Relaxed structures: ZnTiO3

In ZnTiO3, a fraction x of the Zn atoms was replaced by Hg. Every composition used one cell of 10 atoms with 2 of these sites, and the atoms and the lattice relaxed.

ZnTiO3 (R-3), relaxed in vdW-DF3-opt2 (Quantum ESPRESSO):
{"group": "R-3", "cell": {"a": 5.093, "c": 13.901}, "sites": [["O", "18f", 0.0162, 0.6456, 0.921], ["Ti", "6c", 0, 0, 0.3539], ["Zn", "6c", 0, 0, 0.1383]]}

ZnTiO3 (R-3), relaxed in CAM-B3LYP (our DFT code):
{"group": "R-3", "cell": {"a": 5.067, "c": 13.94}, "sites": [["O", "18f", 0.0145, 0.6438, 0.9218], ["Ti", "6c", 0, 0, 0.3539], ["Zn", "6c", 0, 0, 0.1379]]}

ZnHgTi2O6 (R3), relaxed in PBEsol (our DFT code):
{"group": "R3", "cell": {"a": 5.189, "c": 14.286}, "sites": [["Hg", "3a", 0, 0, 0.126], ["O", "9b", 0.0091, 0.3543, 0.9267], ["O", "9b", 0.0799, 0.7308, 0.4123], ["Ti", "3a", 0, 0, 0.3483], ["Ti", "3a", 0, 0, 0.6469], ["Zn", "3a", 0, 0, 0.8618]]}

ZnHgTi2O6 (R3), relaxed in vdW-DF3-opt2 (Quantum ESPRESSO):
{"group": "R3", "cell": {"a": 5.226, "c": 14.372}, "sites": [["Hg", "3a", 0, 0, 0.8757], ["O", "9b", 0.0152, 0.6002, 0.9209], ["O", "9b", 0.0212, 0.3419, 0.4064], ["Ti", "3a", 0, 0, 0.3531], ["Ti", "3a", 0, 0, 0.6518], ["Zn", "3a", 0, 0, 0.1373]]}

ZnHgTi2O6 (R3), relaxed in LDA (Quantum ESPRESSO):
{"group": "R3", "cell": {"a": 5.148, "c": 14.093}, "sites": [["Hg", "3a", 0, 0, 0.8749], ["O", "9b", 0.0164, 0.6023, 0.9203], ["O", "9b", 0.0203, 0.3433, 0.4068], ["Ti", "3a", 0, 0, 0.3531], ["Ti", "3a", 0, 0, 0.6521], ["Zn", "3a", 0, 0, 0.1386]]}

ZnHgTi2O6 (R3), relaxed in CAM-B3LYP (our DFT code):
{"group": "R3", "cell": {"a": 5.193, "c": 14.467}, "sites": [["Hg", "3a", 0, 0, 0.8729], ["O", "9b", 0.0134, 0.6038, 0.9231], ["O", "9b", 0.0222, 0.3399, 0.4065], ["Ti", "3a", 0, 0, 0.3527], ["Ti", "3a", 0, 0, 0.6506], ["Zn", "3a", 0, 0, 0.1349]]}

ZnHgTi2O6 (R3), relaxed in BLYP (SIESTA):
{"group": "R3", "cell": {"a": 5.317, "c": 14.814}, "sites": [["Hg", "3a", 0, 0, 0.1305], ["O", "9b", 0.0063, 0.3561, 0.926], ["O", "9b", 0.0791, 0.7314, 0.4096], ["Ti", "3a", 0, 0, 0.3507], ["Ti", "3a", 0, 0, 0.6461], ["Zn", "3a", 0, 0, 0.866]]}

HgTiO3 (R-3), unstable to distortion according to a learned potential, relaxed in HSE06 (our DFT code):
{"group": "R-3", "cell": {"a": 5.281, "c": 15.268}, "sites": [["Hg", "6c", 0, 0, 0.1301], ["O", "18f", 0.0093, 0.3944, 0.9287], ["Ti", "6c", 0, 0, 0.3471]]}

HgTiO3 (R-3), unstable to distortion according to a learned potential, relaxed in PBEsol (our DFT code):
{"group": "R-3", "cell": {"a": 5.283, "c": 15.174}, "sites": [["Hg", "6c", 0, 0, 0.1317], ["O", "18f", 0.0109, 0.395, 0.9281], ["Ti", "6c", 0, 0, 0.348]]}

HgTiO3 (R-3), unstable to distortion according to a learned potential, relaxed in r2SCAN (our DFT code):
{"group": "R-3", "cell": {"a": 5.301, "c": 15.245}, "sites": [["Hg", "6c", 0, 0, 0.1312], ["O", "18f", 0.01, 0.6145, 0.9282], ["Ti", "6c", 0, 0, 0.3479]]}

HgTiO3 (R-3), unstable to distortion according to a learned potential, relaxed in vdW-DF3-opt2 (Quantum ESPRESSO):
{"group": "R-3", "cell": {"a": 5.326, "c": 15.285}, "sites": [["Hg", "6c", 0, 0, 0.1303], ["O", "18f", 0.0105, 0.6136, 0.9282], ["Ti", "6c", 0, 0, 0.3478]]}

HgTiO3 (R-3), unstable to distortion according to a learned potential, relaxed in CAM-B3LYP (our DFT code):
{"group": "R-3", "cell": {"a": 5.285, "c": 15.304}, "sites": [["Hg", "6c", 0, 0, 0.1298], ["O", "18f", 0.0083, 0.6152, 0.9289], ["Ti", "6c", 0, 0, 0.3481]]}
